Ca4PdPt3In2 (P1)

Ca4PdPt3In2 was derived from Ca2Pt2In (C2/c) by replacing 25% of the Pt by Pd in an ordered pattern.

r2SCAN: meta-GGA DFT, gave the structure
HSE06: hybrid DFT, relaxed for itself
PBEsol: plane-wave DFT, relaxed for itself

Computing times, on virtual CPUs of a shared AMD EPYC server
Method | k-points | One run
r2SCAN | 7×7×5 | 2.9 min on 2 CPUs
PBEsol | 7×7×5 | 3.5 min on 1 CPU
r2SCAN+SOC | 7×7×5 | 3.7 min on 6 CPUs
HSE06 | 7×7×5 | 1.8 min on 12 CPUs
One run is the wall time to compute the 10-atom cell from scratch, at fixed geometry with those k-points, plus any analysis of its bands, orbitals and charges, which differs between methods.

HSE06 tends to make a metal's bands too wide and its moments too large, so a GGA is often nearer to measurement. The density of states is a broadened average over interpolated bands, and can be 20% or more from the value at the Fermi level itself.

data_Ca4PdPt3In2
_symmetry_space_group_name_H-M 'P1'
_symmetry_Int_Tables_number 1
_cell_length_a 5.693
_cell_length_b 5.803
_cell_length_c 8.143
_cell_angle_alpha 102.72
_cell_angle_beta 90.09
_cell_angle_gamma 119.3
loop_
_atom_site_label
_atom_site_fract_x
_atom_site_fract_y
_atom_site_fract_z
Ca1 0.7034 0.6999 0.3531
Ca2 0.2967 0.2948 0.6485
Ca3 0.0007 0.2991 0.1501
Ca4 0.9986 0.7031 0.8489
In1 0.348 0.9992 0.25
In2 0.6521 0.0029 0.7505
Pd1 0.5038 0.7315 0.9967
Pt1 0.4952 0.2716 0.004
Pt2 0.7764 0.2718 0.5018
Pt3 0.2251 0.7261 0.4965

Property | Method and value
Formation energy (eV/atom) | r2SCAN gives −0.936, HSE06 gives −0.937, PBEsol gives −0.828
Volume per atom (Å³) | r2SCAN gives 22.69, HSE06 gives 22.96, PBEsol gives 22.15
Bulk modulus (GPa) | r2SCAN gives 74, PBEsol gives 74
Density of states within 0.4 eV of E_F (states/eV per atom) | r2SCAN gives 0.36, HSE06 gives 0.30, PBEsol gives 0.39
Shear modulus (GPa) | r2SCAN gives 30, PBEsol gives 31
Debye temperature from elasticity (K) | r2SCAN gives 231, PBEsol gives 231

It has no band gap in r2SCAN. It has none in HSE06 either.

At 0 K, PBEsol finds no imaginary vibration at the zone centre.